Relaxed structures: Ga3P2As

A uniaxial stress strained Ga3P2As along [0001]. Positive strain is tensile. Indices refer to the conventional cell of the ordered crystal (P3m1). On the cubic axes of the simpler crystal in which P and As aren't told apart, [0001] is of the type <111>. The atoms and the rest of the lattice relaxed, so that the only stress is the imposed one.

Ga3P2As (P3m1), +0.75% uniaxial strain along [0001], relaxed in LDA:
{"group": "P3m1", "cell": {"a": 3.856, "c": 9.531}, "sites": [["As", "1b", "1/3", "2/3", 0.4176], ["Ga", "1a", 0, 0, 0.9997], ["Ga", "1b", "1/3", "2/3", 0.6727], ["Ga", "1c", "2/3", "1/3", 0.3262], ["P", "1a", 0, 0, 0.7533], ["P", "1c", "2/3", "1/3", 0.0806]]}

Ga3P2As (P3m1), +1.5% uniaxial strain along [0001], relaxed in LDA:
{"group": "P3m1", "cell": {"a": 3.851, "c": 9.602}, "sites": [["As", "1b", "1/3", "2/3", 0.4179], ["Ga", "1a", 0, 0, 0.9993], ["Ga", "1b", "1/3", "2/3", 0.6723], ["Ga", "1c", "2/3", "1/3", 0.3258], ["P", "1a", 0, 0, 0.7537], ["P", "1c", "2/3", "1/3", 0.0809]]}

Ga3P2As (P3m1), +2.25% uniaxial strain along [0001], relaxed in LDA:
{"group": "P3m1", "cell": {"a": 3.846, "c": 9.673}, "sites": [["As", "1b", "1/3", "2/3", 0.4182], ["Ga", "1a", 0, 0, 0.999], ["Ga", "1b", "1/3", "2/3", 0.672], ["Ga", "1c", "2/3", "1/3", 0.3255], ["P", "1a", 0, 0, 0.754], ["P", "1c", "2/3", "1/3", 0.0813]]}

Ga3P2As (P3m1), +2.25% uniaxial strain along [0001], other dimensions held, relaxed in LDA:
{"group": "P3m1", "cell": {"a": 3.861, "c": 9.673}, "sites": [["As", "1b", "1/3", "2/3", 0.418], ["Ga", "1a", 0, 0, 0.9992], ["Ga", "1b", "1/3", "2/3", 0.6722], ["Ga", "1c", "2/3", "1/3", 0.3257], ["P", "1a", 0, 0, 0.7539], ["P", "1c", "2/3", "1/3", 0.0811]]}
